Relaxed structures: CoPdNi2

Films of CoPdNi2 with (100) faces were cut to different thicknesses. Each has the bulk's composition, and bare surfaces. The in-plane lattice was held at the bulk's, and all atoms relaxed.

The (100) surface of CoPdNi2 (I-4m2), 3.6 Å film, spin-polarized, relaxed in PBEsol:
8
Lattice="3.575 0 0 0 7.2271 0 0 0 14.7875" pbc="T T F"
Pd 1.787 3.541 6.242
Ni 0 5.565 6.564
Co 0 1.67 6.738
Ni 1.787 0.065 6.792
Ni 0 3.678 7.995
Co 1.787 5.283 8.049
Ni 1.787 1.952 8.223
Pd 0 7.154 8.545

The (100) surface of CoPdNi2 (I-4m2), 5.4 Å film, spin-polarized, relaxed in PBEsol:
12
Lattice="3.575 0 0 0 7.2271 0 0 0 16.575" pbc="T T F"
Pd 1.787 3.596 6.445
Ni 1.787 0.031 6.566
Co 0 1.779 6.581
Ni 0 5.432 6.608
Pd 0 0.012 8.287
Ni 1.787 1.844 8.287
Ni 0 3.596 8.287
Co 1.787 5.394 8.287
Ni 1.787 0.031 10.009
Co 0 1.779 9.994
Ni 0 5.432 9.967
Pd 1.787 3.596 10.13

The (100) surface of CoPdNi2 (I-4m2), 7.1 Å film, spin-polarized, relaxed in PBEsol:
16
Lattice="3.575 0 0 0 7.2271 0 0 0 18.3624" pbc="T T F"
Pd 1.787 3.577 6.399
Ni 1.787 0.057 6.584
Co 0 1.746 6.6
Ni 0 5.469 6.585
Ni 0 3.602 8.207
Co 1.787 5.404 8.178
Ni 1.787 1.82 8.257
Pd 0 0.006 8.351
Pd 1.787 3.62 10.011
Ni 0 5.434 10.105
Co 0 1.79 10.185
Ni 1.787 7.216 10.156
Ni 1.787 1.855 11.777
Ni 0 3.67 11.779
Co 1.787 5.36 11.763
Pd 0 7.19 11.963

The (100) surface of CoPdNi2 (I-4m2), 8.9 Å film, spin-polarized, relaxed in PBEsol:
20
Lattice="3.575 0 0 0 7.2271 0 0 0 20.1499" pbc="T T F"
Pd 1.787 3.577 6.414
Ni 1.787 0.057 6.577
Co 0 1.758 6.604
Ni 0 5.454 6.581
Ni 0 3.614 8.239
Co 1.787 5.397 8.207
Ni 1.787 1.83 8.275
Pd 0 7.221 8.326
Co 0 1.827 10.075
Pd 1.787 3.628 10.075
Ni 0 5.401 10.075
Ni 1.787 7.209 10.075
Pd 0 7.221 11.824
Ni 1.787 1.83 11.875
Ni 0 3.614 11.911
Co 1.787 5.397 11.943
Co 0 1.758 13.546
Ni 1.787 0.057 13.573
Ni 0 5.454 13.568
Pd 1.787 3.577 13.736
